Computed properties of CdHg3Sn4S4 (Cm)

This crystal was derived from HgSnS (P21/m) by replacing 25% of the Hg by Cd in an ordered pattern.

We optimised the atoms and lattice with plane-wave PBEsol in our DFT code, keeping the symmetry.

Computing times, on virtual CPUs of a shared AMD EPYC server
Method | k-points | One run
PBEsol (our DFT code) | 5×5×5 | 2.8 min on 1 CPU
r2SCAN (GPAW) | 5×5×5 | not given
HSE06 (our DFT code) | 3×3×3 | 2.2 min on 2 CPUs
One run is the wall time to compute the 12-atom cell from scratch, at fixed geometry with those k-points, plus any analysis of its bands, orbitals and charges, which differs between methods.

The formation energy's elemental references include the S8 molecule.

The crystal is monoclinic (Cm). Its primitive cell in extended XYZ format, in Å:
12
Lattice="3.4752 0 6.0863 -6.2878 4.0104 -0.1033 -6.2878 -4.0104 -0.1033" pbc="T T T"
S -5.348 -1.003 4.547
S 0.982 -1.003 4.646
S -10.093 1.035 1.216
S -3.805 0.97 1.319
Sn -1.323 -1.003 5.911
Sn -4.792 3.008 -0.044
Sn -7.8 -3.003 -0.101
Sn -7.8 0.997 -0.101
Cd -6.735 -1.003 2.221
Hg -0.657 -1.003 2.288
Hg -8.497 0.887 3.593
Hg -2.21 1.119 3.696

Formation energy (eV/atom): PBEsol gives −0.240
Volume per atom (Å³): PBEsol gives 25.34
Bulk modulus (GPa): PBEsol gives 29
Shear modulus (GPa): PBEsol gives 9
Debye temperature from elasticity (K): PBEsol gives 130

It has no band gap in PBEsol. Local-orbital WC in the program SIESTA has no result, as its relaxation didn't settle in 14 steps. The machine-learned potential PET-OMat-S has no result, as it relaxes the crystal to another structure.

At 0 K, PBEsol finds no imaginary vibration at the zone centre.